MoReS3Se (Pmm2)

The starting structure is that of MoS2 (P6_3/mmc), with 1/4 of the S replaced by Se and 1/2 of the Mo replaced by Re in one ordered arrangement.

How was it computed?
rev-vdW-DF2: plane-wave DFT (VASP), gave the structure

Computing times, on virtual CPUs of a shared server
Method | k-points | One run
rev-vdW-DF2 (VASP) | 11×3×6 | 2.5 min on 8 CPUs
SCAN (VASP) | 11×3×6 | 9.5 min on 4 CPUs
One run is the wall time to compute the 12-atom cell from scratch, at fixed geometry with those k-points, plus any analysis of its bands, orbitals and charges, which differs between methods.

The density of states is a broadened average over interpolated bands, and can be 20% or more from the value at the Fermi level itself. The formation energy's elemental references include the S8 molecule.

Where are the atoms?
Orthorhombic, Pmm2 (No. 25), with a = 3.160 Å, b = 12.500 Å, c = 5.531 Å
S 2g (0, 0.3695, 0.837), 2h (1/2, 0.3792, 0.337), 2g (0, 0.1312, 0.168)
Se 2h (1/2, 0.1342, 0.657)
Mo 1a (0, 0, 0.852), 1d (1/2, 1/2, 0.690)
Re 1c (1/2, 0, 0.309), 1b (0, 1/2, 0.150)

What does the calculation predict?
Formation energy (eV/atom): rev-vdW-DF2 gives −0.643
Volume per atom (Å³): rev-vdW-DF2 gives 18.21
Density of states within 0.4 eV of E_F (states/eV per atom): rev-vdW-DF2 gives 0.44

It has no band gap in rev-vdW-DF2, and the states at the Fermi level are mainly Re d and Mo d.